Relaxed structures: CoAs

In CoAs, every Co atom was replaced by Mn, Fe, Ni or Rh. Each began in the structure of CoAs, and the atoms and the lattice relaxed within its symmetry.

FeAs (P63/mmc), spin-polarized, not the ground state, unstable to distortion according to a learned potential, relaxed in PBEsol (VASP):
{"group": "P6_3/mmc", "cell": {"a": 3.587, "c": 4.846}, "sites": [["As", "2c", "1/3", "2/3", 0.25], ["Fe", "2a", 0, 0, 0]]}

RhAs (P63/mmc), unstable to distortion according to a learned potential, relaxed in PBEsol (VASP):
{"group": "P6_3/mmc", "cell": {"a": 3.675, "c": 5.43}, "sites": [["As", "2c", "1/3", "2/3", 0.25], ["Rh", "2a", 0, 0, 0]]}

RhAs (P63/mmc), unstable to distortion according to a learned potential, relaxed in LDA (Quantum ESPRESSO):
{"group": "P6_3/mmc", "cell": {"a": 3.657, "c": 5.403}, "sites": [["As", "2c", "1/3", "2/3", 0.25], ["Rh", "2a", 0, 0, 0]]}

RhAs (P63/mmc), held on the lattice of CoAs, relaxed in PBEsol (VASP):
{"group": "P6_3/mmc", "cell": {"a": 3.514, "c": 4.949}, "sites": [["As", "2c", "1/3", "2/3", 0.25], ["Rh", "2a", 0, 0, 0]]}
